Crystal record: YCu2Sc2Te2O4 (I4/mmm)

This crystal was derived from YCu2Bi2Te2O4 (I4/mmm) by replacing Bi by Sc.

Structure relaxed by r2SCAN+D3(BJ) in the program VASP. Also run on that structure: the hybrid HSE06+D3(BJ) (VASP).

Computing times, on virtual CPUs of a shared Intel Xeon server
Method | k-points | One run
r2SCAN+D3(BJ) (VASP) | 8×8×8 | 3.2 min on 12 CPUs
HSE06+D3(BJ) (VASP) | 8×8×8 | 2 h on 16 CPUs
One run is the wall time to compute the 11-atom cell from scratch, at fixed geometry with those k-points, plus any analysis of its bands, orbitals and charges, which differs between methods. HSE06+D3(BJ) (VASP) takes its exact exchange from every second k-point along each axis.

HSE06+D3(BJ) tends to make a metal's bands too wide and its moments too large, so a GGA is often nearer to measurement. The density of states is a broadened average over interpolated bands, and can be 20% or more from the value at the Fermi level itself.

data_YCu2Sc2Te2O4
_symmetry_space_group_name_H-M 'I4/mmm'
_symmetry_Int_Tables_number 139
_cell_length_a 3.795
_cell_length_b 3.795
_cell_length_c 24.795
_cell_angle_alpha 90
_cell_angle_beta 90
_cell_angle_gamma 90
loop_
_atom_site_label
_atom_site_fract_x
_atom_site_fract_y
_atom_site_fract_z
O1 0 0.5 0.056
Cu1 0 0.5 0.25
Y1 0 0 0
Te1 0 0 0.1777
Sc1 0 0 0.4133

Property | Method and value
Formation energy (eV/atom) | r2SCAN+D3(BJ) gives −2.417
Volume per atom (Å³) | r2SCAN+D3(BJ) gives 16.23
Density of states within 0.4 eV of E_F (states/eV per atom) | r2SCAN+D3(BJ) gives 0.14, HSE06+D3(BJ) gives 0.10

It has no band gap in r2SCAN+D3(BJ), and the states at the Fermi level are mainly Te p and Cu d. It has none in HSE06+D3(BJ) either.